Relaxed structures: SiGe

Films of SiGe with (11-20) faces were cut to different thicknesses. Hydrogen caps every broken bond. The in-plane lattice was held at the bulk's, and all atoms relaxed.

The (11-20) surface of SiGe (P-3m1), 4.0 Å film, hydrogen-capped, relaxed in PBE (GPAW):
16
Lattice="6.5266 0 0 0 6.843 0 0 0 17.4925" pbc="T T F"
H 3.233 1.911 6.491
H 3.294 4.932 6.491
H 0.119 1.789 6.574
H 6.408 5.054 6.574
Ge 3.718 1.137 7.762
Si 6.132 1.11 7.816
Si 0.395 5.733 7.816
Ge 2.809 5.706 7.762
Si 0.395 2.311 9.677
Ge 2.809 2.284 9.731
Si 6.132 4.532 9.677
Ge 3.718 4.559 9.731
H 6.408 1.633 10.918
H 0.119 5.21 10.918
H 3.294 1.51 11.001
H 3.233 5.333 11.001

The (11-20) surface of SiGe (P-3m1), 5.9 Å film, hydrogen-capped, relaxed in PBE (GPAW):
20
Lattice="6.5266 0 0 0 6.843 0 0 0 19.4681" pbc="T T F"
H 3.257 1.923 6.467
H 3.269 4.919 6.467
H 0.14 1.783 6.6
H 6.387 5.059 6.6
Ge 3.72 1.139 7.741
Ge 2.807 5.704 7.741
Si 6.138 1.117 7.843
Si 0.389 5.726 7.843
Si 0.388 2.298 9.734
Ge 2.823 2.273 9.734
Si 6.139 4.545 9.734
Ge 3.704 4.57 9.734
Si 6.138 1.117 11.625
Si 0.389 5.726 11.625
Ge 3.72 1.139 11.727
Ge 2.807 5.704 11.727
H 0.14 1.783 12.868
H 6.387 5.059 12.868
H 3.257 1.923 13.001
H 3.269 4.919 13.001

The (11-20) surface of SiGe (P-3m1), 7.9 Å film, hydrogen-capped, relaxed in PBE (GPAW):
24
Lattice="6.5266 0 0 0 6.843 0 0 0 21.4437" pbc="T T F"
H 3.275 1.928 6.445
H 3.252 4.915 6.445
H 0.156 1.785 6.625
H 6.371 5.057 6.625
Ge 3.721 1.137 7.722
Ge 2.806 5.706 7.722
Si 6.137 1.116 7.86
Si 0.39 5.727 7.86
Ge 2.822 2.272 9.716
Ge 3.705 4.571 9.716
Si 0.382 2.291 9.76
Si 6.145 4.551 9.76
Ge 3.705 1.149 11.727
Si 6.145 1.13 11.683
Si 0.382 5.713 11.683
Ge 2.822 5.694 11.727
Si 0.39 2.305 13.583
Si 6.137 4.538 13.583
Ge 2.806 2.284 13.722
Ge 3.721 4.559 13.722
H 6.371 1.636 14.818
H 0.156 5.207 14.818
H 3.252 1.493 14.999
H 3.275 5.35 14.999

The (11-20) surface of SiGe (P-3m1), 9.9 Å film, hydrogen-capped, relaxed in PBE (GPAW):
28
Lattice="6.5266 0 0 0 6.843 0 0 0 23.4193" pbc="T T F"
H 3.289 1.926 6.426
H 3.237 4.917 6.426
H 0.168 1.785 6.646
H 6.359 5.058 6.646
Ge 3.721 1.137 7.708
Ge 2.805 5.706 7.708
Si 6.136 1.116 7.876
Si 0.391 5.727 7.876
Ge 2.821 2.275 9.699
Ge 3.706 4.568 9.699
Si 0.382 2.292 9.777
Si 6.145 4.551 9.777
Ge 3.706 1.149 11.71
Si 6.15 1.137 11.71
Si 0.377 5.706 11.71
Ge 2.821 5.694 11.71
Si 0.382 2.292 13.643
Si 6.145 4.551 13.643
Ge 2.821 2.275 13.72
Ge 3.706 4.568 13.72
Si 6.136 1.116 15.544
Si 0.391 5.727 15.544
Ge 3.721 1.137 15.711
Ge 2.805 5.706 15.711
H 0.168 1.785 16.773
H 6.359 5.058 16.773
H 3.289 1.926 16.994
H 3.237 4.917 16.994
